Crystal record: Hf3Ti5Si8 (Pm)

The starting structure is that of TiSi (Pnma), with 3/8 of the Ti replaced by Hf in one ordered arrangement.

Method
Structure relaxed by PBE in the program VASP. Relaxed separately: the machine-learned potential PET-MAD-S 1.6.

Computing times, on virtual CPUs of a shared server
Method | k-points | One run
PBE (VASP) | 5×9×3 | 2.5 min on 8 CPUs
PET-MAD-S 1.6 | n/a | under 1 s on 1 CPU
One run is the wall time to compute the 16-atom cell from scratch, at fixed geometry with those k-points, plus any analysis of its bands, orbitals and charges, which differs between methods.

The density of states is a broadened average over interpolated bands, and can be 20% or more from the value at the Fermi level itself. The k-mesh alone can make changes of about 3% in the density of states, so its trend here is hardly resolved. A review of the runs doubts the density of states, as the average over energy may be far from the value at the Fermi level itself, and can even change the other way.

Properties
Formation energy (eV/atom): PBE gives −0.772, PET-MAD-S 1.6 gives −0.807
Volume per atom (Å³): PBE gives 15.81, PET-MAD-S 1.6 gives 15.66
Bulk modulus (GPa): PET-MAD-S 1.6 gives 140
Density of states within 0.4 eV of E_F (states/eV per atom): PBE gives 0.39

It has no band gap in PBE, and the states at the Fermi level are mainly Ti d and Hf d.

Stability
At 0 K, PET-MAD-S 1.6 finds no imaginary vibration in a supercell of 64 atoms.

Structure
The crystal is monoclinic (Pm). Its primitive cell in extended XYZ format, in Å:
16
Lattice="0 6.6993 0.0001 3.7037 0 0 0 0.0527 -10.1968" pbc="T T T"
Si 0 3.69 -4.271
Si 1.852 3.069 -0.803
Si 1.852 6.42 -1.79
Si 0 0.29 -3.227
Si 0 3.731 -9.562
Si 1.852 3.113 -5.728
Si 1.852 6.426 -6.945
Si 0 0.28 -8.46
Ti 0 4.576 -1.883
Ti 1.852 2.161 -3.188
Ti 1.852 5.55 -4.42
Ti 0 1.203 -0.676
Ti 1.852 5.553 -9.579
Hf 0 4.54 -7.001
Hf 1.852 2.222 -8.316
Hf 0 1.191 -5.723